Relaxed structures: In2Al2As3Sb

In In2Al2As3Sb, one Sb atom in 4 was replaced by Si or Sn. All runs used one cell of 32 atoms, in which the atoms and the lattice relaxed.

In2Al2As3Sb (R3m), relaxed in PBEsol (VASP):
{"group": "R3m", "cell": {"a": 4.232, "c": 41.726}, "sites": [["Al", "3a", 0, 0, 0.0613], ["Al", "3a", 0, 0, 0.5667], ["As", "3a", 0, 0, 0.0025], ["As", "3a", 0, 0, 0.2502], ["As", "3a", 0, 0, 0.7448], ["In", "3a", 0, 0, 0.3136], ["In", "3a", 0, 0, 0.8078], ["Sb", "3a", 0, 0, 0.5031]]}

Si substituting for Sb in In2Al2As3Sb (R3m), 1 in 4, spin-polarized, relaxed in PBEsol (VASP):
{"group": "R3m", "cell": {"a": 8.378, "c": 41.732}, "sites": [["Al", "3a", 0, 0, 0.0632], ["Al", "3a", 0, 0, 0.5621], ["Al", "9b", 0.0002, 0.5001, 0.5612], ["Al", "9b", 0.0012, 0.5006, 0.0666], ["As", "3a", 0, 0, 0.2454], ["As", "3a", 0, 0, 0.5031], ["As", "3a", 0, 0, 0.7503], ["As", "9b", 0.0022, 0.5011, 0.7498], ["As", "9b", 0.167, 0.334, 0.836], ["As", "9b", 0.1673, 0.3346, 0.5788], ["In", "3a", 0, 0, 0.3084], ["In", "3a", 0, 0, 0.8135], ["In", "9b", 0.1668, 0.3337, 0.1464], ["In", "9b", 0.1806, 0.3612, 0.6416], ["Sb", "9b", 0.171, 0.342, 0.3362], ["Si", "3a", 0, 0, 0.0042]]}

Sn substituting for Sb in In2Al2As3Sb (R3m), 1 in 4, spin-polarized, relaxed in PBEsol (VASP):
{"group": "R3m", "cell": {"a": 8.41, "c": 42.127}, "sites": [["Al", "3a", 0, 0, 0.4391], ["Al", "3a", 0, 0, 0.9322], ["Al", "9b", 0.0003, 0.5001, 0.9333], ["Al", "9b", 0.0014, 0.5007, 0.4391], ["As", "3a", 0, 0, 0.2492], ["As", "3a", 0, 0, 0.4971], ["As", "3a", 0, 0, 0.7543], ["As", "9b", 0.001, 0.5005, 0.4974], ["As", "9b", 0.0013, 0.5007, 0.2492], ["As", "9b", 0.1669, 0.3338, 0.0892], ["In", "3a", 0, 0, 0.1862], ["In", "3a", 0, 0, 0.6914], ["In", "9b", 0.0014, 0.5007, 0.1865], ["In", "9b", 0.0107, 0.5053, 0.6937], ["Sb", "9b", 0.0062, 0.5031, 0.9969], ["Sn", "3a", 0, 0, 0.9945]]}
